Crystal record: Pd2Pt2Si3Ge (Pm)

Pd2Pt2Si3Ge was built from PdNiGe2 (Pmm2; itself made from NiSi by substitution) by replacing Ni by Pt, then relaxing it anew from a structure of space group Pmc21, then replacing 75% of the Ge by Si in an ordered pattern.

Method
PBEsol: plane-wave DFT (VASP), gave the structure
MACE-MPA-0: machine-learned potential, relaxed for itself

Computing times, on virtual CPUs of a shared server
Method | k-points | One run
PBEsol (VASP) | 11×7×7 | 3.6 min on 2 CPUs
LAK (VASP) | 11×7×7 | 4.3 min on 4 CPUs
MACE-MPA-0 | n/a | under 1 s on 1 CPU
One run is the wall time to compute the 8-atom cell from scratch, at fixed geometry with those k-points, plus any analysis of its bands, orbitals and charges, which differs between methods.

The density of states is a broadened average over interpolated bands, and can be 20% or more from the value at the Fermi level itself.

Structure
The crystal is monoclinic (Pm). Its primitive cell in extended XYZ format, in Å:
8
Lattice="3.5704 0 0 0 6.0311 0.0047 0 0.0044 5.5887" pbc="T T T"
Pt 1.785 0.329 2.759
Pt 1.785 5.645 5.589
Si 1.785 4.041 1.796
Si 0 5.012 3.81
Si 0 1 1.011
Ge 1.785 2.021 4.585
Pd 0 2.694 2.772
Pd 0 3.4 0.051

Properties
Method | Formation energy (eV/atom) | Volume per atom (Å³) | Bulk modulus (GPa) | Density of states within 0.4 eV of E_F (states/eV per atom)
PBEsol | −0.638 | 15.04 | n/a | 0.27
MACE-MPA-0 | −0.584 | 15.37 | 156 | n/a

It has no band gap in PBEsol.

Stability
At 0 K, MACE-MPA-0 finds no imaginary vibration in a supercell of 64 atoms.